Relaxed structures: Al7PSb6

In Al7PSb6, every Al atom was replaced by Ga or In. Each began in the structure of Al7PSb6, and the atoms and the lattice relaxed within its symmetry.

Al7PSb6 (I-4m2), relaxed in LDA (VASP):
{"group": "I-4m2", "cell": {"a": 4.27, "c": 42.076}, "sites": [["Al", "2a", 0, 0, 0], ["Al", "4e", 0, 0, 0.1477], ["Al", "4e", 0, 0, 0.2788], ["Al", "4e", 0, 0, 0.4261], ["P", "2d", 0, 0.5, 0.75], ["Sb", "4f", 0, 0.5, 0.0369], ["Sb", "4f", 0, 0.5, 0.1845], ["Sb", "4f", 0, 0.5, 0.6108]]}

Al7PSb6 (I-4m2), relaxed in SOGGA11 (VASP):
{"group": "I-4m2", "cell": {"a": 4.304, "c": 42.265}, "sites": [["Al", "2a", 0, 0, 0], ["Al", "4e", 0, 0, 0.1483], ["Al", "4e", 0, 0, 0.278], ["Al", "4e", 0, 0, 0.4259], ["P", "2d", 0, 0.5, 0.75], ["Sb", "4f", 0, 0.5, 0.0371], ["Sb", "4f", 0, 0.5, 0.1852], ["Sb", "4f", 0, 0.5, 0.6112]]}

Al7PSb6 (I-4m2), relaxed in r2SCAN+D4 (our DFT code):
{"group": "I-4m2", "cell": {"a": 4.285, "c": 42.302}, "sites": [["Al", "2a", 0, 0, 0], ["Al", "4e", 0, 0, 0.1476], ["Al", "4e", 0, 0, 0.279], ["Al", "4e", 0, 0, 0.4262], ["P", "2d", 0, 0.5, 0.75], ["Sb", "4f", 0, 0.5, 0.0369], ["Sb", "4f", 0, 0.5, 0.1843], ["Sb", "4f", 0, 0.5, 0.6107]]}

Ga7PSb6 (I-4m2), relaxed in PBEsol (our DFT code):
{"group": "I-4m2", "cell": {"a": 4.262, "c": 41.945}, "sites": [["Ga", "2a", 0, 0, 0], ["Ga", "4e", 0, 0, 0.1471], ["Ga", "4e", 0, 0, 0.2795], ["Ga", "4e", 0, 0, 0.4264], ["P", "2d", 0, 0.5, 0.75], ["Sb", "4f", 0, 0.5, 0.0368], ["Sb", "4f", 0, 0.5, 0.1838], ["Sb", "4f", 0, 0.5, 0.6103]]}

Ga7PSb6 (I-4m2), relaxed in SOGGA11 (VASP):
{"group": "I-4m2", "cell": {"a": 4.291, "c": 41.939}, "sites": [["Ga", "2a", 0, 0, 0], ["Ga", "4e", 0, 0, 0.1478], ["Ga", "4e", 0, 0, 0.2786], ["Ga", "4e", 0, 0, 0.426], ["P", "2d", 0, 0.5, 0.75], ["Sb", "4f", 0, 0.5, 0.037], ["Sb", "4f", 0, 0.5, 0.1846], ["Sb", "4f", 0, 0.5, 0.6109]]}

Ga7PSb6 (I-4m2), relaxed in LDA (CP2K):
{"group": "I-4m2", "cell": {"a": 4.227, "c": 41.586}, "sites": [["Ga", "2a", 0, 0, 0], ["Ga", "4e", 0, 0, 0.1471], ["Ga", "4e", 0, 0, 0.2797], ["Ga", "4e", 0, 0, 0.4265], ["P", "2d", 0, 0.5, 0.75], ["Sb", "4f", 0, 0.5, 0.0368], ["Sb", "4f", 0, 0.5, 0.1837], ["Sb", "4f", 0, 0.5, 0.6103]]}

In7PSb6 (I-4m2), relaxed in PBEsol (our DFT code):
{"group": "I-4m2", "cell": {"a": 4.563, "c": 44.645}, "sites": [["In", "2a", 0, 0, 0], ["In", "4e", 0, 0, 0.1472], ["In", "4e", 0, 0, 0.2796], ["In", "4e", 0, 0, 0.4264], ["P", "2d", 0, 0.5, 0.75], ["Sb", "4f", 0, 0.5, 0.0368], ["Sb", "4f", 0, 0.5, 0.1838], ["Sb", "4f", 0, 0.5, 0.6104]]}

In7PSb6 (I-4m2), relaxed in LDA (VASP):
{"group": "I-4m2", "cell": {"a": 4.522, "c": 44.237}, "sites": [["In", "2a", 0, 0, 0], ["In", "4e", 0, 0, 0.1471], ["In", "4e", 0, 0, 0.2796], ["In", "4e", 0, 0, 0.4264], ["P", "2d", 0, 0.5, 0.75], ["Sb", "4f", 0, 0.5, 0.0368], ["Sb", "4f", 0, 0.5, 0.1837], ["Sb", "4f", 0, 0.5, 0.6103]]}

In7PSb6 (I-4m2), relaxed in SOGGA11 (VASP):
{"group": "I-4m2", "cell": {"a": 4.635, "c": 44.813}, "sites": [["In", "2a", 0, 0, 0], ["In", "4e", 0, 0, 0.1479], ["In", "4e", 0, 0, 0.2785], ["In", "4e", 0, 0, 0.426], ["P", "2d", 0, 0.5, 0.75], ["Sb", "4f", 0, 0.5, 0.037], ["Sb", "4f", 0, 0.5, 0.1847], ["Sb", "4f", 0, 0.5, 0.611]]}

In7PSb6 (I-4m2), relaxed in r2SCAN+D4 (our DFT code):
{"group": "I-4m2", "cell": {"a": 4.567, "c": 44.807}, "sites": [["In", "2a", 0, 0, 0], ["In", "4e", 0, 0, 0.1471], ["In", "4e", 0, 0, 0.2797], ["In", "4e", 0, 0, 0.4264], ["P", "2d", 0, 0.5, 0.75], ["Sb", "4f", 0, 0.5, 0.0368], ["Sb", "4f", 0, 0.5, 0.1837], ["Sb", "4f", 0, 0.5, 0.6103]]}

Ga7PSb6 (I-4m2), held on the lattice of Al7PSb6, relaxed in r2SCAN (our DFT code):
{"group": "I-4m2", "cell": {"a": 4.3, "c": 42.447}, "sites": [["Ga", "2a", 0, 0, 0], ["Ga", "4e", 0, 0, 0.147], ["Ga", "4e", 0, 0, 0.2798], ["Ga", "4e", 0, 0, 0.4265], ["P", "2d", 0, 0.5, 0.75], ["Sb", "4f", 0, 0.5, 0.0368], ["Sb", "4f", 0, 0.5, 0.1836], ["Sb", "4f", 0, 0.5, 0.6102]]}

Ga7PSb6 (I-4m2), held on the lattice of Al7PSb6, relaxed in PBEsol (our DFT code):
{"group": "I-4m2", "cell": {"a": 4.289, "c": 42.259}, "sites": [["Ga", "2a", 0, 0, 0], ["Ga", "4e", 0, 0, 0.1471], ["Ga", "4e", 0, 0, 0.2796], ["Ga", "4e", 0, 0, 0.4264], ["P", "2d", 0, 0.5, 0.75], ["Sb", "4f", 0, 0.5, 0.0368], ["Sb", "4f", 0, 0.5, 0.1837], ["Sb", "4f", 0, 0.5, 0.6103]]}

Ga7PSb6 (I-4m2), held on the lattice of Al7PSb6, relaxed in SOGGA11 (VASP):
{"group": "I-4m2", "cell": {"a": 4.304, "c": 42.254}, "sites": [["Ga", "2a", 0, 0, 0], ["Ga", "4e", 0, 0, 0.148], ["Ga", "4e", 0, 0, 0.2785], ["Ga", "4e", 0, 0, 0.4259], ["P", "2d", 0, 0.5, 0.75], ["Sb", "4f", 0, 0.5, 0.037], ["Sb", "4f", 0, 0.5, 0.1847], ["Sb", "4f", 0, 0.5, 0.611]]}

Ga7PSb6 (I-4m2), held on the lattice of Al7PSb6, relaxed in LDA (CP2K):
{"group": "I-4m2", "cell": {"a": 4.251, "c": 41.886}, "sites": [["Ga", "2a", 0, 0, 0], ["Ga", "4e", 0, 0, 0.147], ["Ga", "4e", 0, 0, 0.2798], ["Ga", "4e", 0, 0, 0.4265], ["P", "2d", 0, 0.5, 0.75], ["Sb", "4f", 0, 0.5, 0.0368], ["Sb", "4f", 0, 0.5, 0.1836], ["Sb", "4f", 0, 0.5, 0.6102]]}
